Relaxed structures from a DFT study of Cl on O's site in TiO2 (I41/amd)

They can include metastable forms and reference structures, such as a clean host or a free molecule. Learned potentials proposed many of the starting structures, and made any amorphous part.

A periodic cell (ClO47Ti24, charge +1), relaxed in r2SCAN:
72
Lattice="0 0 9.58 -7.5551 7.5551 0 -9.4438 -1.8888 4.79" pbc="T T T"
Ti -3.763 2.855 1.203
Ti -7.507 6.31 1.258
O -5.661 2.769 1.604
O -9.486 6.296 1.634
O -7.56 2.828 3.166
O -3.786 2.775 3.2
O -7.551 6.519 3.2
O -11.346 6.697 3.19
Ti -9.448 2.853 3.539
Ti -5.659 -0.941 3.592
Ti -5.669 2.818 3.587
Ti -9.463 6.601 3.562
O -5.703 0.94 4.008
O -1.836 0.961 3.952
O -13.187 4.725 3.976
O -9.494 4.74 4.007
O -5.638 4.702 3.992
O -9.407 0.946 4.078
O -5.68 -0.947 5.575
O -5.725 2.825 5.585
O -13.342 2.854 5.56
O -9.36 2.971 5.573
O -9.477 6.66 5.564
Cl -10.118 -0.941 5.848
Ti -1.927 1.005 5.945
Ti -5.664 0.931 5.978
Ti -13.219 4.72 5.966
Ti -5.658 4.69 5.978
Ti -9.466 4.855 6
Ti -9.407 1.257 6.053
O -7.573 0.905 6.386
O -3.792 0.97 6.368
O -11.373 1.279 6.431
O -11.346 4.719 6.387
O -15.132 4.76 6.383
O -7.559 4.795 6.397
O -1.9 0.948 7.919
O -5.66 0.926 7.972
O -9.442 1.014 7.984
O -13.231 4.717 7.952
O -5.668 4.706 7.964
O -9.45 4.751 7.983
Ti -7.551 4.703 8.332
Ti -7.544 0.922 8.365
Ti -3.766 0.949 8.386
Ti -11.351 0.977 8.371
Ti -15.103 4.708 8.383
Ti -11.351 4.727 8.382
O -7.574 -0.97 8.783
O -7.545 2.802 8.76
O -3.766 2.828 8.801
O -11.332 2.857 8.804
O -11.329 6.617 8.797
O -7.515 6.612 8.87
O -7.578 0.897 10.357
O -3.66 0.949 10.386
O -11.35 0.965 10.361
O -7.494 4.589 10.35
O -15.097 4.707 10.367
O -11.442 4.718 10.364
Ti -7.521 -1.001 10.765
Ti -7.537 2.709 10.776
Ti -11.354 2.865 10.775
Ti -11.318 6.606 10.777
O -9.447 -0.946 11.179
O -5.671 -0.929 11.18
O -13.235 2.801 11.184
O -9.452 2.842 11.176
O -7.564 -0.963 12.771
O -11.334 2.817 12.772
Ti -9.439 -0.943 13.068
Ti -13.232 2.829 13.172

A periodic cell (ClO47Ti24, charge +1), relaxed in r2SCAN:
72
Lattice="0 0 9.58 -7.5551 7.5551 0 -9.4438 -1.8888 4.79" pbc="T T T"
Ti -3.762 2.834 1.164
Ti -7.53 6.216 1.257
O -5.654 2.797 1.571
O -9.455 6.461 1.59
O -7.544 2.829 3.148
O -3.769 2.765 3.151
O -7.546 6.437 3.19
O -11.345 6.68 3.162
Ti -9.443 2.856 3.5
Ti -9.461 6.617 3.524
Ti -5.673 -0.955 3.564
Ti -5.651 2.813 3.565
O -1.791 0.961 3.934
O -5.684 0.927 3.985
O -13.188 4.718 3.964
O -5.595 4.68 3.98
O -9.513 4.752 3.955
O -9.441 0.955 4.07
O -13.225 2.825 5.535
O -9.381 3.008 5.525
O -9.461 6.673 5.534
O -5.75 -0.96 5.559
O -5.667 2.819 5.562
Cl -9.495 -0.958 5.939
Ti -1.91 1.004 5.942
Ti -13.218 4.707 5.949
Ti -5.668 0.921 5.959
Ti -9.445 1.32 6.042
Ti -5.644 4.677 5.958
Ti -9.465 4.876 5.964
O -3.777 0.95 6.355
O -11.333 1.127 6.376
O -7.546 1.055 6.377
O -15.105 4.537 6.371
O -11.341 4.747 6.363
O -7.552 4.78 6.36
O -1.876 0.944 7.933
O -9.445 4.713 7.936
O -5.657 4.716 7.946
O -13.219 4.758 7.94
O -5.647 0.851 7.952
O -9.439 1.092 7.977
Ti -7.532 0.926 8.323
Ti -7.548 4.698 8.291
Ti -3.77 0.931 8.354
Ti -11.34 0.956 8.351
Ti -15.092 4.684 8.353
Ti -11.338 4.721 8.357
O -7.624 -0.987 8.732
O -7.463 2.783 8.742
O -3.791 2.815 8.755
O -11.372 2.851 8.77
O -11.3 6.605 8.777
O -7.541 6.574 8.86
O -7.553 0.87 10.328
O -3.692 0.942 10.349
O -11.364 0.955 10.33
O -7.652 4.529 10.306
O -15.095 4.693 10.334
O -11.351 4.718 10.353
Ti -7.532 -1.021 10.723
Ti -11.345 2.857 10.746
Ti -7.524 2.669 10.752
Ti -11.324 6.613 10.751
O -5.67 -0.959 11.149
O -9.44 -0.946 11.169
O -13.221 2.822 11.158
O -9.447 2.755 11.154
O -7.562 -0.974 12.736
O -11.329 2.819 12.739
Ti -9.438 -0.949 13.073
Ti -13.217 2.82 13.146

A periodic cell (ClO95Ti48, charge +1), relaxed in r2SCAN:
144
Lattice="0 -7.5551 9.58 0 7.5551 9.58 -11.3326 -7.5551 0" pbc="T T T"
O -3.881 -2.853 0.774
Ti -7.545 -4.725 1.19
O -5.681 -4.75 1.597
O -1.924 -1.285 1.654
O -11.331 -8.605 3.214
O -7.565 -4.71 3.18
O -3.789 -4.727 3.17
O -3.787 -0.877 3.204
Ti -9.436 -8.488 3.611
Ti -9.437 -4.711 3.61
Ti -5.672 -4.717 3.59
Ti -1.915 -0.977 3.601
O -9.478 -6.602 3.986
O -5.676 -6.605 3.998
O -1.937 -2.856 4.023
O -5.66 -2.827 3.989
O -1.839 0.947 3.96
O -9.429 -8.493 5.577
O -9.429 -4.712 5.578
O -5.672 -4.716 5.572
O -1.883 -4.73 5.583
O -1.901 -0.951 5.579
O -5.667 -0.94 5.578
O -1.903 2.845 5.578
Ti -1.9 0.944 5.943
Ti -9.422 -10.388 5.975
Ti -9.426 -6.6 5.982
Ti -5.67 -6.604 5.981
Ti -9.423 -2.815 5.976
Ti -5.667 -2.825 5.976
Ti -1.913 -2.846 5.989
O -11.329 -6.606 6.35
O -7.548 -6.605 6.388
O -3.789 -6.604 6.396
O -7.551 -2.821 6.386
O -3.784 -2.837 6.395
O 0 -2.829 6.379
O -3.782 0.948 6.363
O -0.001 4.728 6.378
O -1.896 -6.61 7.948
O -1.895 0.947 7.928
O -9.437 -10.389 7.956
O -9.438 -6.606 7.955
O -5.661 -6.61 7.981
O -1.888 -2.869 7.982
O -9.438 -2.826 7.958
O -5.671 -2.834 7.968
O -5.66 0.949 7.969
O -1.889 4.762 7.981
Ti -11.33 -10.367 8.315
Ti -11.331 -2.85 8.315
Ti -0.008 0.946 8.294
Ti -7.553 -10.385 8.382
Ti -7.547 -6.611 8.382
Ti -3.778 -6.607 8.402
Ti -7.553 -2.834 8.381
Ti -3.793 -2.828 8.386
Ti -7.537 0.945 8.386
Ti -3.768 0.949 8.362
O -0.012 -0.928 8.74
O -0.012 2.822 8.74
O -7.558 -8.499 8.785
O -3.77 -8.491 8.809
O -7.557 -4.719 8.785
O -3.771 -4.724 8.808
O -7.546 -0.944 8.786
O -3.751 -0.939 8.767
O -3.751 2.836 8.768
O -11.287 -12.283 8.874
O -11.286 -0.934 8.874
O -11.243 -10.257 10.336
O -11.251 -2.961 10.336
O -3.783 0.948 10.347
O -0.035 0.946 10.316
O -7.58 -10.387 10.372
O -7.531 -6.609 10.361
O -3.668 -6.607 10.406
O -7.582 -2.831 10.371
O -3.882 -2.806 10.352
O -7.583 0.945 10.367
Cl -0.666 -6.609 10.683
Ti -7.548 -8.497 10.774
Ti -3.763 -8.519 10.79
Ti -7.545 -4.726 10.772
Ti -3.763 -4.693 10.787
Ti -7.541 -0.945 10.769
Ti -3.783 -0.934 10.76
Ti -0.004 -0.857 10.783
Ti 0 2.75 10.781
Ti -3.79 2.834 10.762
Ti -11.292 -11.968 10.856
Ti -11.286 -1.249 10.852
O -9.464 -12.296 11.183
O -5.663 -8.497 11.185
O -9.444 -8.432 11.184
O -9.445 -4.784 11.182
O -5.663 -4.723 11.184
O -1.923 -4.377 11.232
O -1.896 -0.958 11.171
O -9.462 -0.922 11.18
O -5.679 -0.912 11.176
O -1.897 2.844 11.175
O -3.787 -0.926 12.75
O -7.56 -8.501 12.76
O -3.787 -4.779 12.783
O -7.561 -4.709 12.759
O 0 -4.606 12.796
O -7.564 -0.943 12.758
O -0.01 -0.925 12.754
O -0.008 2.83 12.752
Ti -9.443 -8.487 13.164
Ti -5.677 -8.489 13.169
Ti -9.443 -4.716 13.165
Ti -5.677 -4.72 13.17
Ti -1.917 -4.689 13.183
Ti -5.671 -0.936 13.169
Ti -1.907 -0.938 13.166
Ti -1.906 2.829 13.159
O -9.428 -10.37 13.573
O -9.439 -6.603 13.586
O -5.713 -6.604 13.58
O -9.424 -2.836 13.573
O -5.658 -2.826 13.568
O -1.934 -2.805 13.602
O -1.905 0.949 13.568
O -9.45 -8.487 15.162
O -9.45 -4.718 15.16
O -5.667 -4.714 15.157
O -5.669 -0.938 15.152
O -1.887 -0.93 15.16
Ti -9.41 -6.602 15.558
Ti -5.66 -6.605 15.554
Ti -5.668 -2.827 15.556
Ti -1.913 -2.817 15.57
Ti -1.932 0.95 15.559
O -11.33 -6.606 15.981
O -7.554 -6.605 15.977
O -7.55 -2.832 15.966
O -3.785 -2.819 15.976
O -5.672 -2.827 17.549
O -9.441 -6.608 17.566
Ti -11.322 -6.607 17.868
Ti -3.794 -2.83 17.966
O -7.547 -4.72 18.367

A periodic cell (ClO47Ti24, charge +1), relaxed in HSE06:
72
Lattice="0 0 9.58 -7.5551 7.5551 0 -9.4438 -1.8888 4.79" pbc="T T T"
Ti -3.762 2.855 1.202
Ti -7.504 6.288 1.26
O -5.662 2.779 1.616
O -9.489 6.315 1.651
O -7.561 2.832 3.152
O -3.788 2.785 3.187
O -7.553 6.497 3.19
O -11.351 6.684 3.179
Ti -9.453 2.859 3.531
Ti -5.663 -0.938 3.592
Ti -5.668 2.821 3.586
Ti -9.469 6.596 3.562
O -5.696 0.943 4.019
O -1.844 0.961 3.969
O -13.193 4.728 3.99
O -9.495 4.742 4.014
O -5.635 4.704 4.004
O -9.404 0.955 4.081
O -13.328 2.855 5.55
O -5.686 -0.946 5.565
O -5.713 2.828 5.575
O -9.371 2.965 5.563
O -9.477 6.651 5.557
Cl -10.06 -0.943 5.862
Ti -1.934 1.001 5.948
Ti -5.662 0.934 5.979
Ti -13.218 4.721 5.968
Ti -5.653 4.69 5.976
Ti -9.466 4.853 5.999
Ti -9.405 1.272 6.056
O -7.573 0.936 6.399
O -3.795 0.969 6.383
O -11.375 1.267 6.444
O -15.135 4.732 6.395
O -11.346 4.728 6.398
O -7.559 4.787 6.405
O -1.901 0.949 7.91
O -13.234 4.719 7.942
O -5.663 0.921 7.961
O -9.443 1.033 7.975
O -9.451 4.744 7.967
O -5.668 4.701 7.95
Ti -7.551 4.698 8.322
Ti -7.547 0.928 8.365
Ti -3.77 0.949 8.39
Ti -11.354 0.977 8.371
Ti -15.107 4.712 8.385
Ti -11.356 4.725 8.383
O -7.577 -0.967 8.791
O -7.537 2.802 8.769
O -3.768 2.829 8.811
O -11.341 2.856 8.814
O -11.328 6.616 8.808
O -7.511 6.603 8.874
O -7.57 0.903 10.348
O -11.354 0.959 10.35
O -7.504 4.59 10.341
O -3.682 0.947 10.375
O -15.098 4.71 10.354
O -11.428 4.715 10.352
Ti -7.514 -1 10.761
Ti -7.532 2.709 10.777
Ti -11.355 2.86 10.773
Ti -11.315 6.601 10.777
O -9.446 -0.944 11.194
O -5.672 -0.935 11.19
O -13.233 2.813 11.194
O -9.452 2.835 11.186
O -7.568 -0.963 12.753
O -11.336 2.82 12.757
Ti -9.438 -0.943 13.059
Ti -13.235 2.832 13.172

A periodic cell (ClO47Ti24, net moment 1 μB), relaxed in HSE06:
72
Lattice="0 0 9.58 -7.5551 7.5551 0 -9.4438 -1.8888 4.79" pbc="T T T"
Ti -3.762 2.86 1.2
Ti -7.508 6.29 1.261
O -5.66 2.777 1.616
O -9.484 6.313 1.648
O -7.558 2.831 3.154
O -3.792 2.787 3.189
O -7.559 6.499 3.192
O -11.348 6.684 3.179
Ti -9.456 2.855 3.528
Ti -5.667 -0.943 3.591
Ti -5.664 2.817 3.588
Ti -9.469 6.594 3.563
O -5.696 0.942 4.017
O -1.85 0.957 3.965
O -13.188 4.731 3.988
O -9.497 4.737 4.011
O -5.642 4.701 4.001
O -9.404 0.955 4.081
O -5.689 -0.95 5.565
O -5.707 2.826 5.577
O -13.335 2.857 5.552
O -9.368 2.965 5.564
O -9.472 6.646 5.557
Cl -10.064 -0.94 5.867
Ti -1.935 0.998 5.949
Ti -5.66 0.947 5.985
Ti -13.215 4.731 5.969
Ti -5.658 4.699 5.977
Ti -9.465 4.852 6.003
Ti -9.405 1.272 6.057
O -7.581 0.937 6.397
O -3.795 0.964 6.381
O -11.38 1.271 6.441
O -15.142 4.739 6.393
O -11.352 4.731 6.395
O -7.559 4.787 6.403
O -1.893 0.949 7.913
O -13.244 4.729 7.943
O -5.671 0.923 7.964
O -9.454 1.036 7.977
O -9.455 4.747 7.97
O -5.664 4.706 7.952
Ti -7.552 4.692 8.321
Ti -7.541 0.925 8.363
Ti -3.769 0.942 8.384
Ti -11.347 0.976 8.376
Ti -15.1 4.71 8.386
Ti -11.349 4.724 8.385
O -7.589 -0.967 8.79
O -7.546 2.806 8.769
O -3.769 2.838 8.811
O -11.354 2.854 8.812
O -11.334 6.618 8.807
O -7.513 6.612 8.876
O -7.496 4.591 10.345
O -7.559 0.904 10.35
O -11.34 0.959 10.35
O -3.678 0.952 10.378
O -15.084 4.709 10.354
O -11.417 4.717 10.355
Ti -7.521 -0.995 10.763
Ti -7.536 2.71 10.779
Ti -11.365 2.858 10.772
Ti -11.321 6.605 10.775
O -9.436 -0.959 11.189
O -5.661 -0.94 11.186
O -13.226 2.802 11.193
O -9.442 2.827 11.185
O -7.556 -0.961 12.75
O -11.328 2.818 12.759
Ti -9.447 -0.95 13.055
Ti -13.24 2.824 13.171

A periodic cell (ClO47Ti24, charge +1), relaxed in DD-RSH-CAM:
72
Lattice="0 0 9.58 -7.5551 7.5551 0 -9.4438 -1.8888 4.79" pbc="T T T"
Ti -3.763 2.855 1.199
Ti -7.503 6.273 1.263
O -5.66 2.787 1.625
O -9.486 6.346 1.658
O -7.562 2.827 3.148
O -3.79 2.794 3.175
O -7.554 6.498 3.18
O -11.355 6.668 3.171
Ti -9.455 2.851 3.533
Ti -5.665 -0.941 3.593
Ti -5.666 2.823 3.587
Ti -9.471 6.594 3.561
O -5.69 0.942 4.026
O -1.855 0.962 3.979
O -13.208 4.73 4.006
O -9.489 4.741 4.02
O -5.64 4.704 4.019
O -9.413 0.957 4.091
O -13.297 2.851 5.54
O -9.471 6.655 5.547
O -5.703 -0.945 5.557
O -5.692 2.828 5.563
O -9.401 2.979 5.556
Cl -10.006 -0.944 5.853
Ti -1.938 1 5.947
Ti -5.66 0.939 5.981
Ti -13.218 4.72 5.971
Ti -5.652 4.69 5.977
Ti -9.467 4.859 6.002
Ti -9.406 1.288 6.06
O -7.568 0.97 6.409
O -3.793 0.962 6.393
O -15.13 4.699 6.408
O -11.348 4.746 6.408
O -7.557 4.776 6.417
O -11.37 1.23 6.451
O -5.664 0.917 7.95
O -1.903 0.95 7.903
O -13.234 4.726 7.937
O -5.668 4.7 7.943
O -9.445 1.04 7.969
O -9.453 4.742 7.955
Ti -7.552 4.701 8.324
Ti -7.547 0.935 8.364
Ti -3.773 0.948 8.391
Ti -11.357 0.98 8.371
Ti -15.109 4.707 8.385
Ti -11.355 4.728 8.382
O -7.582 -0.965 8.795
O -7.535 2.805 8.784
O -3.77 2.831 8.817
O -11.35 2.857 8.821
O -11.328 6.617 8.818
O -7.518 6.601 8.881
O -7.557 0.899 10.336
O -11.36 0.96 10.341
O -7.527 4.577 10.336
O -15.103 4.708 10.343
O -11.404 4.716 10.342
O -3.691 0.946 10.361
Ti -7.513 -1 10.758
Ti -7.53 2.704 10.785
Ti -11.356 2.856 10.773
Ti -11.318 6.597 10.777
O -9.448 -0.941 11.196
O -5.673 -0.947 11.198
O -13.231 2.825 11.203
O -9.452 2.817 11.199
O -7.569 -0.957 12.737
O -11.339 2.828 12.744
Ti -9.44 -0.942 13.047
Ti -13.234 2.834 13.173

A periodic cell (ClO47Ti24, net moment 1 μB), relaxed in DD-RSH-CAM:
72
Lattice="0 0 9.58 -7.5551 7.5551 0 -9.4438 -1.8888 4.79" pbc="T T T"
Ti -3.769 2.848 1.189
Ti -7.518 6.254 1.281
O -5.666 2.8 1.624
O -9.473 6.383 1.658
O -7.557 2.833 3.141
O -3.794 2.804 3.186
O -7.553 6.478 3.182
O -11.35 6.663 3.183
Ti -9.458 2.84 3.523
Ti -5.676 -0.938 3.593
Ti -5.657 2.818 3.588
Ti -9.482 6.59 3.562
O -5.694 0.95 4.013
O -1.844 0.961 3.974
O -13.206 4.749 4.023
O -5.644 4.702 4.025
O -9.486 4.755 4.014
O -9.427 0.988 4.083
O -5.735 -0.929 5.556
O -5.696 2.833 5.565
O -13.273 2.882 5.577
O -9.444 2.992 5.551
O -9.456 6.653 5.553
Cl -9.859 -0.942 5.857
Ti -1.935 0.996 5.946
Ti -5.667 0.944 5.986
Ti -13.219 4.734 5.98
Ti -5.647 4.693 5.977
Ti -9.478 4.861 5.998
Ti -9.433 1.309 6.063
O -7.603 1.016 6.383
O -3.789 0.956 6.353
O -11.375 1.188 6.446
O -15.132 4.669 6.412
O -11.351 4.784 6.418
O -7.558 4.772 6.413
O -5.736 0.895 7.903
O -1.818 0.957 7.879
O -13.24 4.726 7.949
O -9.452 4.717 7.945
O -5.672 4.719 7.947
O -9.466 1.062 7.962
Ti -7.541 0.944 8.341
Ti -7.552 4.701 8.316
Ti -3.774 0.941 8.386
Ti -11.359 0.974 8.377
Ti -15.105 4.711 8.385
Ti -11.356 4.733 8.404
O -7.607 -0.975 8.783
O -11.37 2.84 8.831
O -7.532 2.801 8.78
O -3.775 2.907 8.857
O -11.321 6.539 8.86
O -7.527 6.575 8.875
O -11.349 0.946 10.348
O -7.536 0.901 10.328
O -7.556 4.57 10.339
O -15.083 4.706 10.342
O -3.696 0.947 10.396
O -11.381 4.685 10.383
Ti -7.509 -0.994 10.747
Ti -7.533 2.698 10.782
Ti -11.371 2.846 10.78
Ti -11.324 6.603 10.772
O -9.413 -0.952 11.157
O -5.659 -0.955 11.189
O -13.236 2.804 11.208
O -9.453 2.781 11.202
O -7.55 -0.953 12.716
O -11.339 2.85 12.746
Ti -9.456 -0.958 13.024
Ti -13.233 2.828 13.199

A periodic cell (ClO47Ti24, net moment 1 μB), relaxed in HSE06:
72
Lattice="0 0 9.58 -7.5551 7.5551 0 -9.4438 -1.8888 4.79" pbc="T T T"
Ti -3.762 2.849 1.188
Ti -7.512 6.262 1.277
O -5.659 2.792 1.613
O -9.482 6.353 1.646
O -7.555 2.834 3.152
O -3.789 2.789 3.193
O -7.554 6.481 3.19
O -11.35 6.676 3.188
Ti -9.457 2.834 3.525
Ti -5.679 -0.941 3.592
Ti -5.656 2.816 3.589
Ti -9.483 6.588 3.56
O -5.693 0.947 4.009
O -1.836 0.962 3.965
O -13.202 4.742 4.005
O -5.637 4.699 4.014
O -9.49 4.75 4.01
O -9.42 0.979 4.08
O -5.73 -0.934 5.567
O -5.704 2.827 5.578
O -13.296 2.872 5.572
O -9.421 2.989 5.564
O -9.457 6.657 5.561
Cl -9.952 -0.938 5.87
Ti -1.93 1.004 5.946
Ti -5.661 0.936 5.99
Ti -13.221 4.726 5.973
Ti -5.648 4.688 5.977
Ti -9.475 4.866 6.001
Ti -9.417 1.302 6.066
O -7.589 0.98 6.382
O -3.787 0.956 6.366
O -11.377 1.226 6.436
O -15.135 4.705 6.397
O -11.352 4.778 6.402
O -7.559 4.782 6.405
O -5.702 0.896 7.935
O -1.852 0.957 7.904
O -9.458 1.057 7.975
O -13.241 4.73 7.951
O -9.453 4.723 7.958
O -5.67 4.714 7.954
Ti -7.533 0.939 8.35
Ti -7.551 4.707 8.318
Ti -3.766 0.941 8.381
Ti -11.354 0.978 8.376
Ti -15.107 4.713 8.385
Ti -11.357 4.739 8.393
O -7.61 -0.976 8.781
O -11.366 2.849 8.819
O -7.525 2.8 8.774
O -3.776 2.875 8.828
O -11.321 6.572 8.83
O -7.529 6.586 8.868
O -7.541 0.898 10.343
O -7.542 4.574 10.349
O -3.678 0.949 10.383
O -11.346 0.951 10.356
O -15.087 4.704 10.354
O -11.396 4.699 10.379
Ti -7.518 -1.001 10.756
Ti -7.529 2.695 10.782
Ti -11.367 2.86 10.774
Ti -11.325 6.608 10.768
O -9.426 -0.95 11.164
O -5.661 -0.947 11.178
O -13.234 2.8 11.194
O -9.449 2.789 11.191
O -7.552 -0.955 12.736
O -11.336 2.839 12.753
Ti -9.463 -0.954 13.039
Ti -13.235 2.82 13.186
